Relaxed structures: Sc3Zn2Ga

One point defect at a time was put into Sc3Zn2Ga: Sc vacancy (next to 4 Ga and 4 Zn); Sc-on-Zn antisite; H interstitial. The perfect cell has 24 atoms. Its lattice was held, and the atoms relaxed.

A neutral Sc vacancy (next to 4 Ga and 4 Zn) in Sc3Zn2Ga (P4/mmm), 24-atom cell, relaxed in r2SCAN:
{"group": "I4mm", "cell": {"a": 6.67, "c": 19.963}, "sites": [["Ga", "8c", 0.2304, 0.2304, 0.2446], ["Sc", "2a", 0, 0, 0.3375], ["Sc", "2a", 0, 0, 0.5066], ["Sc", "2a", 0, 0, 0.6692], ["Sc", "2a", 0, 0, 0.8315], ["Sc", "2a", 0, 0, 0.9983], ["Sc", "4b", 0, 0.5, 0.0011], ["Sc", "4b", 0, 0.5, 0.1643], ["Sc", "4b", 0, 0.5, 0.3303], ["Zn", "8c", 0.2276, 0.2276, 0.0877], ["Zn", "8c", 0.2481, 0.2481, 0.4176]]}

A neutral Sc vacancy (next to 4 Ga and 4 Zn) in Sc3Zn2Ga (P4/mmm), 24-atom cell, relaxed in PBEsol:
{"group": "I4mm", "cell": {"a": 6.606, "c": 19.809}, "sites": [["Ga", "8c", 0.2281, 0.2281, 0.244], ["Sc", "2a", 0, 0, 0.3379], ["Sc", "2a", 0, 0, 0.5071], ["Sc", "2a", 0, 0, 0.6689], ["Sc", "2a", 0, 0, 0.8301], ["Sc", "2a", 0, 0, 0.9971], ["Sc", "4b", 0, 0.5, 0.0013], ["Sc", "4b", 0, 0.5, 0.1644], ["Sc", "4b", 0, 0.5, 0.3304], ["Zn", "8c", 0.2231, 0.2231, 0.0888], ["Zn", "8c", 0.2478, 0.2478, 0.4174]]}

A neutral Sc-on-Zn antisite in Sc3Zn2Ga (P4/mmm), 24-atom cell, relaxed in r2SCAN:
{"group": "I4mm", "cell": {"a": 6.67, "c": 19.963}, "sites": [["Ga", "2a", 0, 0, 0.0052], ["Ga", "2a", 0, 0, 0.4944], ["Ga", "4b", 0, 0.5, 0.002], ["Sc", "2a", 0, 0, 0.3334], ["Sc", "8c", 0.2424, 0.2424, 0.9195], ["Sc", "8c", 0.2424, 0.2424, 0.7464], ["Sc", "8c", 0.2499, 0.2499, 0.584], ["Zn", "2a", 0, 0, 0.1746], ["Zn", "2a", 0, 0, 0.6618], ["Zn", "2a", 0, 0, 0.8321], ["Zn", "4b", 0, 0.5, 0.1652], ["Zn", "4b", 0, 0.5, 0.3323]]}

A neutral Sc-on-Zn antisite in Sc3Zn2Ga (P4/mmm), 24-atom cell, relaxed in PBEsol:
{"group": "I4mm", "cell": {"a": 6.606, "c": 19.809}, "sites": [["Ga", "2a", 0, 0, 0.0041], ["Ga", "2a", 0, 0, 0.4961], ["Ga", "4b", 0, 0.5, 0.0019], ["Sc", "2a", 0, 0, 0.3316], ["Sc", "8c", 0.2419, 0.2419, 0.7468], ["Sc", "8c", 0.2442, 0.2442, 0.9192], ["Sc", "8c", 0.2493, 0.2493, 0.084], ["Zn", "2a", 0, 0, 0.1744], ["Zn", "2a", 0, 0, 0.6608], ["Zn", "2a", 0, 0, 0.8337], ["Zn", "4b", 0, 0.5, 0.1651], ["Zn", "4b", 0, 0.5, 0.3326]]}

A neutral H interstitial in Sc3Zn2Ga (P4/mmm), 24-atom cell, relaxed in r2SCAN:
{"group": "Imm2", "cell": {"a": 6.67, "b": 6.67, "c": 19.963}, "sites": [["Ga", "4c", 0.2417, 0.5, 0.2532], ["Ga", "4c", 0.2493, 0, 0.2531], ["H", "2a", 0, 0, 0.0887], ["Sc", "4d", 0, 0.2427, 0.5013], ["Sc", "4d", 0, 0.2447, 0.6708], ["Sc", "4d", 0, 0.246, 0.1679], ["Sc", "4d", 0, 0.2467, 0.0049], ["Sc", "4d", 0, 0.2469, 0.8364], ["Sc", "4d", 0, 0.2476, 0.3381], ["Zn", "4c", 0.2164, 0.5, 0.5841], ["Zn", "4c", 0.2375, 0.5, 0.9214], ["Zn", "4c", 0.2485, 0.5, 0.0851], ["Zn", "4c", 0.2493, 0, 0.9223]]}

A neutral H interstitial in Sc3Zn2Ga (P4/mmm), 24-atom cell, relaxed in PBEsol:
{"group": "Imm2", "cell": {"a": 6.606, "b": 6.606, "c": 19.809}, "sites": [["Ga", "4c", 0.2404, 0, 0.2532], ["Ga", "4c", 0.2492, 0.5, 0.2532], ["H", "2b", 0, 0.5, 0.0882], ["Sc", "4d", 0, 0.2529, 0.3383], ["Sc", "4d", 0, 0.2537, 0.8364], ["Sc", "4d", 0, 0.2542, 0.0051], ["Sc", "4d", 0, 0.2546, 0.1676], ["Sc", "4d", 0, 0.2558, 0.6711], ["Sc", "4d", 0, 0.2579, 0.501], ["Zn", "4c", 0.2143, 0, 0.5844], ["Zn", "4c", 0.2356, 0, 0.9212], ["Zn", "4c", 0.2486, 0, 0.0853], ["Zn", "4c", 0.2495, 0.5, 0.922]]}
